Relaxed structures: NbVO5

One point defect at a time was put into NbVO5: O vacancy (next to 1 Nb); V vacancy; V interstitial. The perfect cell has 28 atoms. Its lattice was held, and the atoms relaxed.

A neutral O vacancy (next to 1 Nb) in NbVO5 (P4/nmm), 28-atom cell, relaxed in r2SCAN (VASP):
{"group": "I4mm", "cell": {"a": 9.578, "c": 8.177}, "sites": [["Nb", "2a", 0, 0, 0.0972], ["Nb", "2a", 0, 0, 0.6467], ["Nb", "4b", 0, 0.5, 0.3996], ["O", "2a", 0, 0, 0.8715], ["O", "4b", 0, 0.5, 0.1169], ["O", "8c", 0.1392, 0.1392, 0.1474], ["O", "8c", 0.1435, 0.1435, 0.619], ["O", "16e", 0.1431, 0.3506, 0.865], ["V", "8c", 0.2476, 0.2476, 0.7464]]}

A neutral O vacancy (next to 1 Nb) in NbVO5 (P4/nmm), 28-atom cell, relaxed in PBEsol (VASP):
{"group": "I4mm", "cell": {"a": 9.58, "c": 8.1}, "sites": [["Nb", "2a", 0, 0, 0.0991], ["Nb", "2a", 0, 0, 0.6455], ["Nb", "4b", 0, 0.5, 0.3979], ["O", "2a", 0, 0, 0.8718], ["O", "4b", 0, 0.5, 0.1185], ["O", "8c", 0.1392, 0.1392, 0.1478], ["O", "8c", 0.1432, 0.1432, 0.6183], ["O", "16e", 0.1429, 0.3509, 0.8651], ["V", "8c", 0.2474, 0.2474, 0.7463]]}

A neutral V vacancy in NbVO5 (P4/nmm), 28-atom cell, spin-polarized, relaxed in r2SCAN (VASP):
{"group": "I-42m", "cell": {"a": 9.578, "c": 8.177}, "sites": [["Nb", "8i", 0.2487, 0.2487, 0.6497], ["O", "8i", 0.1024, 0.1024, 0.6219], ["O", "8i", 0.1072, 0.1072, 0.0961], ["O", "8i", 0.2407, 0.2407, 0.3669], ["O", "16j", 0.1038, 0.3954, 0.1173], ["V", "2b", 0, 0, 0.5], ["V", "4c", 0, 0.5, 0]]}

A neutral V vacancy in NbVO5 (P4/nmm), 28-atom cell, spin-polarized, relaxed in PBEsol (VASP):
{"group": "I-42m", "cell": {"a": 9.58, "c": 8.1}, "sites": [["Nb", "8i", 0.2477, 0.2477, 0.1364], ["O", "8i", 0.1048, 0.1048, 0.6189], ["O", "8i", 0.1049, 0.1049, 0.0732], ["O", "8i", 0.2369, 0.2369, 0.3582], ["O", "16j", 0.1022, 0.3931, 0.1165], ["V", "2b", 0, 0, 0.5], ["V", "4c", 0, 0.5, 0]]}

A neutral V interstitial in NbVO5 (P4/nmm), 28-atom cell, spin-polarized, relaxed in r2SCAN (VASP):
29
Lattice="6.7724 0 4.0883 0 6.7724 4.0883 -6.7724 0 4.0883" pbc="T T T"
V 1.703 1.684 2.056
O 3.078 0.308 2.876
Nb -0.105 3.491 3
O 0.13 1.374 3.224
O 2.012 3.256 3.224
V 3.436 3.325 4.236
O -5.381 0.11 4.978
O -3.496 1.995 4.978
O -0.093 3.48 5.082
O -1.382 0.021 5.215
O 3.421 1.899 5.188
O 3.365 4.769 5.215
Nb -0.017 3.403 6.895
O -0.015 1.467 7.103
O 4.787 3.347 7.075
O 1.92 3.402 7.103
O -3.274 6.66 7.209
O -1.922 3.391 7.354
O -0.005 5.308 7.354
V -0.031 0.042 8.054
V 3.344 3.417 8.054
V 0.062 6.722 8.324
O 3.411 4.83 9.024
O 5.329 6.748 9.024
Nb -3.262 6.648 9.291
O 1.487 6.737 9.276
O 0.326 3.061 9.414
Nb 3.421 6.737 9.484
O 0.039 5.371 11.163

A neutral V interstitial in NbVO5 (P4/nmm), 28-atom cell, spin-polarized, relaxed in PBEsol (VASP) (doubtful):
29
Lattice="6.7738 0 4.0499 0 6.7738 4.0499 -6.7738 0 4.0499" pbc="T T T"
O 1.337 0.115 0.904
V 1.702 1.684 2.037
O 3 0.387 2.912
Nb -0.019 3.406 2.978
O 0.135 1.318 3.17
V 3.46 3.37 4.225
O -3.502 2.05 4.954
O -0.052 3.439 5.04
O -1.436 0.041 5.166
O 3.415 1.939 5.159
O 3.346 4.822 5.166
Nb 3.384 0.003 5.309
Nb 0.022 3.365 6.867
O -0.009 1.429 7.016
O 4.842 3.326 7.009
O 1.958 3.396 7.016
O -3.315 6.702 7.135
O -4.705 3.252 7.22
O -1.888 3.379 7.34
O 0.008 5.275 7.34
V 3.389 3.441 7.95
V 0.017 6.701 8.275
O 3.397 4.868 8.884
O 5.293 6.763 8.884
Nb -3.348 6.735 9.198
O 1.448 6.746 9.209
O 0.405 2.982 9.261
O 0.061 5.319 11.059
V -0.054 6.772 11.999
